Computed properties of Th2NAsO (P1)

This crystal was derived from Th2NAsO (P3m1) by rearranging the N and O atoms into a pattern of space group P1.

How was it computed?
Structure relaxed by HSE06 in our DFT code. Relaxed separately: r2SCAN (our DFT code).

Computing times, on virtual CPUs of a shared AMD EPYC server
Method | k-points | One run
HSE06 (our DFT code) | 4×4×4 | 5.6 min on 6 CPUs
r2SCAN (our DFT code) | 4×4×4 | 3.7 min on 2 CPUs
r2SCAN+rVV10 (our DFT code) | 4×4×4 | 1.9 min on 2 CPUs
HLE17 (VASP) | 4×4×4 | not given
HISS (our DFT code) | 2×2×2 | 92 s on 2 CPUs
One run is the wall time to compute the 20-atom cell from scratch, at fixed geometry with those k-points, plus any analysis of its bands, orbitals and charges, which differs between methods.

Spin-orbit coupling is left out of the properties listed below, though the crystal holds Th.

Where are the atoms?
The crystal is triclinic (P1). Its primitive cell in fractional coordinates:
a, b, c = 8.065, 8.068, 8.079 Å; α, β, γ = 75.51°, 104.46°, 60.09°
N 0.7819 0.1294 0.659
N 0.7879 0.1242 0.1697
N 0.8379 0.8285 0.9996
N 0.3242 0.3419 0.9926
O 0.2898 0.6205 0.6621
O 0.2967 0.6146 0.1751
O 0.8438 0.8239 0.5083
O 0.3274 0.3402 0.5
As 0.3119 0.9768 0.8329
As 0.3143 0.9768 0.3352
As 0.8082 0.479 0.8318
As 0.8099 0.4798 0.333
Th 0.9964 0.0064 0.9981
Th 0.9988 0.0117 0.4962
Th 0.507 0.4951 0.0035
Th 0.5114 0.4998 0.5025
Th 0.6242 0.9511 0.6728
Th 0.6179 0.9567 0.1608
Th 0.1203 0.4473 0.6728
Th 0.1143 0.4539 0.1606

What is known of its stability?
At 0 K, PBEsol in our DFT code finds no imaginary vibration at the zone centre.

What does the calculation predict?
Property | HSE06 | r2SCAN
Band gap (eV) | 1.32 | 1.03
Formation energy (eV/atom) | −2.437 | −2.551
Volume per atom (Å³) | 19.74 | 19.97

In HSE06 the gap is indirect. PBEsol in our DFT code disagrees on the band gap, giving 0.65 eV.

What has been measured?
A sample of this composition has been made, with a cell that fits P-3m1 (quoted by Wikipedia, Arsenide nitride (n.d.), quoting Benz et al., 1969).